Crystal record: Re2S4Cl5 (P1)

Re2S4Cl5 was modelled from Re2O4Cl5 (P1) by replacing O by S.

VASP relaxed the cell in r2SCAN+rVV10, with PBE PAW potentials (S, Cl, Re), a 520 eV cutoff, Gaussian smearing of 0.02 eV. That geometry also served for the hybrid HSE06@PBE (GPAW) and TASK (GPAW). A copy was also relaxed with rev-vdW-DF2 (VASP).

Computing times, on virtual CPUs of a shared AMD EPYC server
Method | k-points | One run
r2SCAN+rVV10 (VASP) | 4×4×3 | not given
rev-vdW-DF2 (VASP) | 4×4×3 | not given
TASK (GPAW) | 4×4×3 | 7.7 min on 8 CPUs
HSE06@PBE (GPAW) | 2×2×2 | 3.7 min on 4 CPUs
One run is the wall time to compute the 11-atom cell from scratch, at fixed geometry with those k-points, plus any analysis of its bands, orbitals and charges, which differs between methods.

Spin-orbit coupling is left out of the properties listed below, though the crystal holds Re. The formation energy's elemental references include the S8 molecule. The spins were started parallel, and another order may lie lower.

The crystal is triclinic (P1). Its primitive cell in fractional coordinates:
a, b, c = 6.215, 6.069, 7.899 Å; α, β, γ = 75.98°, 83.62°, 80.23°
S 0.3979 0.2189 0.8002
S 0.7369 0.8508 0.1398
S 0.0686 0.5272 0.4848
S 0.4997 0.7523 0.5774
Cl 0.9566 0.9772 0.7218
Cl 0.1643 0.0983 0.2126
Cl 0.2754 0.6964 0.0139
Cl 0.8544 0.3812 0.9207
Cl 0.6143 0.3025 0.3533
Re 0.3933 0.4514 0.553
Re 0.9966 0.0003 0.0016

Band gap (eV): r2SCAN+rVV10 gives 1.04, HSE06@PBE gives 1.91, rev-vdW-DF2 gives 0.55, TASK gives 1.13
Formation energy (eV/atom): r2SCAN+rVV10 gives −0.559, rev-vdW-DF2 gives −0.503
Spin moment per atom (μB): r2SCAN+rVV10 gives 0.09, HSE06@PBE gives 0.09, rev-vdW-DF2 gives 0.09, TASK gives 0.09
Volume per atom (Å³): r2SCAN+rVV10 gives 25.83, rev-vdW-DF2 gives 25.62

In r2SCAN+rVV10 the valence edge is mainly Re d and Cl p; the conduction edge is mainly Re d and S p.